Relaxed structures: AgSnBi

In AgSnBi, every Ag atom was replaced by Cu or Au. Each began in the structure of AgSnBi, and the atoms and the lattice relaxed within its symmetry.

AgSnBi (I4mm), relaxed in rVV10 (our DFT code) (doubtful: the k-mesh, or the interpolation on it, may be too coarse):
{"group": "I4mm", "cell": {"a": 3.444, "c": 13.418}, "sites": [["Ag", "2a", 0, 0, 0.9999], ["Bi", "2a", 0, 0, 0.3456], ["Sn", "2a", 0, 0, 0.6397]]}

AgSnBi (I4mm), relaxed in rev-vdW-DF2 (VASP) (doubtful: the k-mesh, or the interpolation on it, may be too coarse):
{"group": "I4mm", "cell": {"a": 3.398, "c": 13.098}, "sites": [["Ag", "2a", 0, 0, 0.0001], ["Bi", "2a", 0, 0, 0.3447], ["Sn", "2a", 0, 0, 0.6404]]}

AgSnBi (I4mm), relaxed in BEEF-vdW (VASP) (doubtful: the k-mesh, or the interpolation on it, may be too coarse):
{"group": "I4mm", "cell": {"a": 3.45, "c": 13.504}, "sites": [["Ag", "2a", 0, 0, 0.9995], ["Bi", "2a", 0, 0, 0.3449], ["Sn", "2a", 0, 0, 0.6408]]}

AgSnBi (I4mm), relaxed in LDA (SIESTA) (doubtful: the k-mesh, or the interpolation on it, may be too coarse):
{"group": "I4mm", "cell": {"a": 3.337, "c": 12.887}, "sites": [["Ag", "2a", 0, 0, 0.0002], ["Bi", "2a", 0, 0, 0.3464], ["Sn", "2a", 0, 0, 0.6386]]}

CuSnBi (I4mm), unstable to distortion according to a learned potential, relaxed in rVV10 (our DFT code) (doubtful: the k-mesh, or the interpolation on it, may be too coarse):
{"group": "I4mm", "cell": {"a": 3.373, "c": 12.897}, "sites": [["Bi", "2a", 0, 0, 0.3562], ["Cu", "2a", 0, 0, 0.0015], ["Sn", "2a", 0, 0, 0.6275]]}

CuSnBi (I4mm), unstable to distortion according to a learned potential, relaxed in rev-vdW-DF2 (VASP) (doubtful: the k-mesh, or the interpolation on it, may be too coarse):
{"group": "I4mm", "cell": {"a": 3.331, "c": 12.583}, "sites": [["Bi", "2a", 0, 0, 0.354], ["Cu", "2a", 0, 0, 0.0015], ["Sn", "2a", 0, 0, 0.6297]]}

CuSnBi (I4mm), unstable to distortion according to a learned potential, relaxed in BEEF-vdW (VASP) (doubtful: the k-mesh, or the interpolation on it, may be too coarse):
{"group": "I4mm", "cell": {"a": 3.378, "c": 12.962}, "sites": [["Bi", "2a", 0, 0, 0.3564], ["Cu", "2a", 0, 0, 0.0012], ["Sn", "2a", 0, 0, 0.6276]]}

CuSnBi (I4mm), unstable to distortion according to a learned potential, relaxed in LDA (SIESTA) (doubtful: the k-mesh, or the interpolation on it, may be too coarse):
{"group": "I4mm", "cell": {"a": 3.255, "c": 12.447}, "sites": [["Bi", "2a", 0, 0, 0.3554], ["Cu", "2a", 0, 0, 0.0011], ["Sn", "2a", 0, 0, 0.6288]]}

AuSnBi (I4mm), unstable to distortion according to a learned potential, relaxed in rVV10 (our DFT code) (doubtful: the k-mesh, or the interpolation on it, may be too coarse):
{"group": "I4mm", "cell": {"a": 3.516, "c": 12.886}, "sites": [["Au", "2a", 0, 0, 0.003], ["Bi", "2a", 0, 0, 0.3467], ["Sn", "2a", 0, 0, 0.6355]]}

AuSnBi (I4mm), unstable to distortion according to a learned potential, relaxed in rev-vdW-DF2 (VASP) (doubtful: the k-mesh, or the interpolation on it, may be too coarse):
{"group": "I4mm", "cell": {"a": 3.453, "c": 12.653}, "sites": [["Au", "2a", 0, 0, 0.003], ["Bi", "2a", 0, 0, 0.3462], ["Sn", "2a", 0, 0, 0.6361]]}

AuSnBi (I4mm), unstable to distortion according to a learned potential, relaxed in BEEF-vdW (VASP) (doubtful: the k-mesh, or the interpolation on it, may be too coarse):
{"group": "I4mm", "cell": {"a": 3.518, "c": 12.929}, "sites": [["Au", "2a", 0, 0, 0.0029], ["Bi", "2a", 0, 0, 0.3465], ["Sn", "2a", 0, 0, 0.6358]]}

AuSnBi (I4mm), unstable to distortion according to a learned potential, relaxed in LDA (SIESTA) (doubtful: the k-mesh, or the interpolation on it, may be too coarse):
{"group": "I4mm", "cell": {"a": 3.394, "c": 12.47}, "sites": [["Au", "2a", 0, 0, 0.0019], ["Bi", "2a", 0, 0, 0.3475], ["Sn", "2a", 0, 0, 0.6358]]}

AuSnBi (I4mm), held on the lattice of AgSnBi, relaxed in r2SCAN+rVV10 (our DFT code) (doubtful: the k-mesh, or the interpolation on it, may be too coarse):
{"group": "I4mm", "cell": {"a": 3.347, "c": 13.322}, "sites": [["Au", "2a", 0, 0, 0.0037], ["Bi", "2a", 0, 0, 0.3478], ["Sn", "2a", 0, 0, 0.6337]]}

AuSnBi (I4mm), held on the lattice of AgSnBi, relaxed in rVV10 (our DFT code) (doubtful: the k-mesh, or the interpolation on it, may be too coarse):
{"group": "I4mm", "cell": {"a": 3.443, "c": 13.423}, "sites": [["Au", "2a", 0, 0, 0.0028], ["Bi", "2a", 0, 0, 0.3468], ["Sn", "2a", 0, 0, 0.6356]]}

AuSnBi (I4mm), held on the lattice of AgSnBi, relaxed in rev-vdW-DF2 (VASP) (doubtful: the k-mesh, or the interpolation on it, may be too coarse):
{"group": "I4mm", "cell": {"a": 3.398, "c": 13.097}, "sites": [["Au", "2a", 0, 0, 0.0028], ["Bi", "2a", 0, 0, 0.3467], ["Sn", "2a", 0, 0, 0.6357]]}

AuSnBi (I4mm), held on the lattice of AgSnBi, relaxed in BEEF-vdW (VASP) (doubtful: the k-mesh, or the interpolation on it, may be too coarse):
{"group": "I4mm", "cell": {"a": 3.451, "c": 13.501}, "sites": [["Au", "2a", 0, 0, 0.0028], ["Bi", "2a", 0, 0, 0.3468], ["Sn", "2a", 0, 0, 0.6356]]}

AuSnBi (I4mm), held on the lattice of AgSnBi, relaxed in LDA (SIESTA) (doubtful: the k-mesh, or the interpolation on it, may be too coarse):
{"group": "I4mm", "cell": {"a": 3.337, "c": 12.887}, "sites": [["Au", "2a", 0, 0, 0.0018], ["Bi", "2a", 0, 0, 0.3477], ["Sn", "2a", 0, 0, 0.6357]]}
